Crystal record: ZnSm2Y (P4mm)

ZnSm2Y was derived from MgLa2Y (P4mm) by replacing La by Sm, then replacing Mg by Zn.

Method
We optimised the atoms and lattice with plane-wave PBEsol, keeping the symmetry. For comparison we relaxed it with the hybrid HISS and the machine-learned potential PET-OMat-S.

Computing times, on virtual CPUs of a shared AMD EPYC server
Method | k-points | One run
PBEsol | 10×10×4 | 1.7 min on 2 CPUs
HISS | 8×8×3 | 2.5 min on 16 CPUs
PET-OMat-S | n/a | under 1 s on 1 CPU
One run is the wall time to compute the 4-atom cell from scratch, at fixed geometry with those k-points, plus any analysis of its bands, orbitals and charges, which differs between methods.

PBEsol: Without U the 4f levels lie too near the Fermi level. HISS: An open 4f shell can settle in one of several states, which need not be the lowest. The Fermi velocity is from interpolated bands, which at times puts it 10 to 20% too low. HISS tends to make a metal's bands too wide and its moments too large, so a GGA is often nearer to measurement. HISS is a doubly range-separated hybrid on PBE, with exact exchange only at middle range. The density of states is a broadened average over interpolated bands, and can be 20% or more from the value at the Fermi level itself. Bulk ZnSm2Y was computed with parallel spins. At its relaxed geometry under PBEsol, the lower of two antiparallel starts ends within 15 meV per magnetic atom, so the true order is left open.

Structure
{"space_group": "P4mm (No. 99)", "abc_angstrom": [3.591, 3.591, 8.709], "angles": [90, 90, 90], "sites": [["Zn", "1b", 0.5, 0.5, 0.7622], ["Y", "1a", 0, 0, 0.5784], ["Sm", "1a", 0, 0, 0.975], ["Sm", "1b", 0.5, 0.5, 0.2803]]}

Properties
Property | PBEsol | HISS | PET-OMat-S
Formation energy (eV/atom) | −0.165 | n/a | −0.170
Spin moment per atom (μB) | 3.34 | 3.52 | n/a
Volume per atom (Å³) | 28.07 | 35.04 | 28.58
Bulk modulus (GPa) | n/a | n/a | 40
Density of states at E_F (states/eV per atom) | 4.24 | 0.61 | n/a
Highest phonon at Γ (cm⁻¹) | 145 | n/a | 129
Mean Fermi velocity (10⁵ m/s) | 0.7 | n/a | n/a

It has no band gap in PBEsol, and the states at the Fermi level are mainly Sm f. It has none in HISS either. r2SCAN in a DFT program has no result, as it didn't converge within the allowed steps.

Stability
At 0 K, PBEsol finds no imaginary vibration at the zone centre.